Relaxed structures: Zr2NiP2

Films of Zr2NiP2 with (10-10) faces were cut to different thicknesses. Each has the bulk's composition, and bare surfaces. The in-plane lattice was held at the bulk's, and all atoms relaxed.

Zr2NiP2 (P63/mmc), relaxed in r2SCAN:
{"group": "P6_3/mmc", "cell": {"a": 3.753, "c": 13.16}, "sites": [["Ni", "2b", 0, 0, 0.25], ["P", "2a", 0, 0, 0], ["P", "2c", "1/3", "2/3", 0.25], ["Zr", "4f", "1/3", "2/3", 0.6102]]}

Zr2NiP2 (P63/mmc), relaxed in PBEsol:
{"group": "P6_3/mmc", "cell": {"a": 3.741, "c": 12.915}, "sites": [["Ni", "2b", 0, 0, 0.25], ["P", "2a", 0, 0, 0], ["P", "2c", "1/3", "2/3", 0.25], ["Zr", "4f", "1/3", "2/3", 0.6099]]}

The (10-10) surface of Zr2NiP2 (P63/mmc), 6.5 Å film, relaxed in r2SCAN:
20
Lattice="3.7528 0 0 0 13.1605 0 0 0 18.3992" pbc="T T F"
P 0 3.29 6.628
Zr 0 8.137 6.877
Zr 0 11.604 6.877
P 1.876 0.062 7.436
P 1.876 6.518 7.436
Ni 1.876 3.29 7.49
Ni 1.876 9.87 7.576
Zr 0 1.417 8.65
Zr 0 5.163 8.65
P 0 9.87 8.783
P 1.876 3.29 9.616
Zr 1.876 7.997 9.75
Zr 1.876 11.744 9.75
Ni 0 3.29 10.823
Ni 0 9.87 10.909
P 0 6.642 10.963
P 0 13.099 10.963
Zr 1.876 1.556 11.522
Zr 1.876 5.024 11.522
P 1.876 9.87 11.772

The (10-10) surface of Zr2NiP2 (P63/mmc), 6.5 Å film, relaxed in PBEsol:
20
Lattice="3.7405 0 0 0 12.9154 0 0 0 18.3992" pbc="T T F"
P 0 3.229 6.629
Zr 0 7.954 6.87
Zr 0 11.42 6.87
P 1.87 0.106 7.436
P 1.87 6.351 7.436
Ni 1.87 3.229 7.507
Ni 1.87 9.687 7.552
Zr 0 1.394 8.692
Zr 0 5.063 8.692
P 0 9.687 8.759
P 1.87 3.229 9.64
Zr 1.87 7.852 9.707
Zr 1.87 11.521 9.707
Ni 0 3.229 10.847
Ni 0 9.687 10.892
P 0 6.564 10.963
P 0 12.809 10.963
Zr 1.87 1.496 11.53
Zr 1.87 4.962 11.53
P 1.87 9.687 11.77

The (10-10) surface of Zr2NiP2 (P63/mmc), 9.7 Å film, relaxed in r2SCAN:
30
Lattice="3.7528 0 0 0 13.1605 0 0 0 21.6388" pbc="T T F"
P 0 3.29 6.626
Zr 0 8.133 6.825
Zr 0 11.607 6.825
P 1.876 0.066 7.444
P 1.876 6.514 7.444
Ni 1.876 3.29 7.533
Ni 1.876 9.87 7.508
Zr 0 1.44 8.615
Zr 0 5.14 8.615
P 0 9.87 8.742
P 1.876 3.29 9.705
Zr 1.876 8.026 9.729
Zr 1.876 11.715 9.729
P 0 0 10.819
Ni 0 3.29 10.776
P 0 6.58 10.819
Ni 0 9.87 10.863
Zr 1.876 1.445 11.91
Zr 1.876 5.135 11.91
P 1.876 9.87 11.934
P 0 3.29 12.897
Zr 0 8.02 13.024
Zr 0 11.72 13.024
Ni 1.876 3.29 14.131
Ni 1.876 9.87 14.105
P 1.876 6.646 14.195
P 1.876 13.095 14.195
Zr 0 1.553 14.813
Zr 0 5.027 14.813
P 0 9.87 15.013

The (10-10) surface of Zr2NiP2 (P63/mmc), 9.7 Å film, relaxed in PBEsol:
30
Lattice="3.7405 0 0 0 12.9154 0 0 0 21.6388" pbc="T T F"
P 0 3.229 6.62
Zr 0 7.957 6.832
Zr 0 11.416 6.832
P 1.87 0.096 7.453
Ni 1.87 3.229 7.535
P 1.87 6.362 7.453
Ni 1.87 9.687 7.517
Zr 0 1.419 8.648
Zr 0 5.039 8.648
P 0 9.687 8.734
P 1.87 3.229 9.714
Zr 1.87 7.869 9.723
Zr 1.87 11.504 9.723
P 0 0 10.819
Ni 0 3.229 10.788
P 0 6.458 10.819
Ni 0 9.687 10.851
Zr 1.87 1.411 11.915
Zr 1.87 5.047 11.915
P 1.87 9.687 11.925
P 0 3.229 12.905
Zr 0 7.877 12.991
Zr 0 11.496 12.991
Ni 1.87 3.229 14.122
Ni 1.87 9.687 14.104
P 1.87 6.554 14.186
P 1.87 12.82 14.186
Zr 0 1.5 14.806
Zr 0 4.958 14.806
P 0 9.687 15.019

The (10-10) surface of Zr2NiP2 (P63/mmc), 13.0 Å film, relaxed in r2SCAN:
40
Lattice="3.7528 0 0 0 13.1605 0 0 0 24.8783" pbc="T T F"
P 0 3.29 6.631
Zr 0 8.13 6.809
Zr 0 11.611 6.809
P 1.876 0.071 7.426
P 1.876 6.509 7.426
Ni 1.876 9.87 7.486
Ni 1.876 3.29 7.552
Zr 0 1.441 8.607
Zr 0 5.139 8.607
P 0 9.87 8.723
P 1.876 3.29 9.717
Zr 1.876 8.025 9.705
Zr 1.876 11.716 9.705
P 0 0.004 10.807
Ni 0 3.29 10.794
P 0 6.576 10.807
Ni 0 9.87 10.847
Zr 1.876 1.455 11.877
Zr 1.876 5.126 11.877
P 1.876 9.87 11.919
P 0 3.29 12.959
Zr 0 8.035 13.001
Zr 0 11.706 13.001
Ni 1.876 3.29 14.031
P 1.876 6.584 14.071
Ni 1.876 9.87 14.084
P 1.876 13.157 14.071
Zr 0 1.445 15.173
Zr 0 5.136 15.173
P 0 9.87 15.161
P 1.876 3.29 16.156
Zr 1.876 8.021 16.271
Zr 1.876 11.72 16.271
Ni 0 9.87 17.327
Ni 0 3.29 17.392
P 0 6.651 17.452
P 0 13.09 17.452
Zr 1.876 1.55 18.069
Zr 1.876 5.031 18.069
P 1.876 9.87 18.248

The (10-10) surface of Zr2NiP2 (P63/mmc), 13.0 Å film, relaxed in PBEsol:
40
Lattice="3.7405 0 0 0 12.9154 0 0 0 24.8783" pbc="T T F"
P 0 3.229 6.635
Zr 0 7.953 6.822
Zr 0 11.42 6.822
P 1.87 0.101 7.443
P 1.87 6.357 7.443
Ni 1.87 9.687 7.496
Ni 1.87 3.229 7.556
Zr 0 1.414 8.651
Zr 0 5.044 8.651
P 0 9.687 8.72
P 1.87 3.229 9.725
Zr 1.87 7.871 9.704
Zr 1.87 11.502 9.704
Ni 0 3.229 10.806
P 0 6.467 10.819
Ni 0 9.687 10.844
P 0 12.906 10.819
Zr 1.87 1.422 11.875
Zr 1.87 5.035 11.875
P 1.87 9.687 11.914
P 0 3.229 12.965
Zr 0 7.88 13.004
Zr 0 11.493 13.004
Ni 1.87 3.229 14.035
P 1.87 0.009 14.059
P 1.87 6.449 14.059
Ni 1.87 9.687 14.072
Zr 0 1.413 15.175
Zr 0 5.045 15.175
P 0 9.687 15.153
P 1.87 3.229 16.158
Zr 1.87 7.871 16.227
Zr 1.87 11.502 16.227
Ni 0 9.687 17.322
Ni 0 3.229 17.382
P 0 6.558 17.436
P 0 12.815 17.436
Zr 1.87 1.495 18.056
Zr 1.87 4.963 18.056
P 1.87 9.687 18.243
